Orthorhombic IrPt2AgAl4 from first principles

IrPt2AgAl4 was built from CoPt2AgAl4 (Pmmm; itself made from CoNiAl2 by substitution) by replacing Co by Ir.

How was it computed?
The geometry is from PBEsol (our DFT code, 420 eV cutoff) under symmetry constraints. Values from the hybrid HSE06 (our DFT code) and the machine-learned potential MACE-MPA-0 follow a separate relaxation.

Computing times, on virtual CPUs of a shared AMD EPYC server
Method | k-points | One run
PBEsol (our DFT code) | 12×6×6 | 46 s on 1 CPU
r2SCAN (VASP) | 12×6×6 | not given
mBEEF (VASP) | 12×6×6 | not given
HSE06 (our DFT code) | 10×5×5 | 48 s on 4 CPUs
MACE-MPA-0 | n/a | under 1 s on 1 CPU
One run is the wall time to compute the 8-atom cell from scratch, at fixed geometry with those k-points, plus any analysis of its bands, orbitals and charges, which differs between methods.

A machine-learned potential finds that this structure, once disturbed, distorts and gains at least 13 meV per atom. HSE06 tends to make a metal's bands too wide and its moments too large, so a GGA is often nearer to measurement. The density of states is a broadened average over interpolated bands, and can be 20% or more from the value at the Fermi level itself.

Where are the atoms?
data_IrPt2AgAl4
_symmetry_space_group_name_H-M 'Pmmm'
_symmetry_Int_Tables_number 47
_cell_length_a 3.007
_cell_length_b 5.838
_cell_length_c 6.568
_cell_angle_alpha 90
_cell_angle_beta 90
_cell_angle_gamma 90
loop_
_atom_site_label
_atom_site_fract_x
_atom_site_fract_y
_atom_site_fract_z
Al1 0 0.2527 0.2408
Ir1 0.5 0 0
Ag1 0.5 0 0.5
Pt1 0.5 0.5 0
Pt2 0.5 0.5 0.5

What does the calculation predict?
Property | PBEsol | HSE06 | MACE-MPA-0
Formation energy (eV/atom) | −0.700 | −0.815 | −0.710
Volume per atom (Å³) | 14.42 | 14.51 | 14.68
Bulk modulus (GPa) | n/a | n/a | 186
Density of states at E_F (states/eV per atom) | 0.37 | 0.26 | n/a

It has no band gap in PBEsol. It has none in HSE06 either.

What is known of its stability?
At 0 K, MACE-MPA-0 finds it unstable, with imaginary vibration in a supercell of 16 atoms (down to 29i cm⁻¹).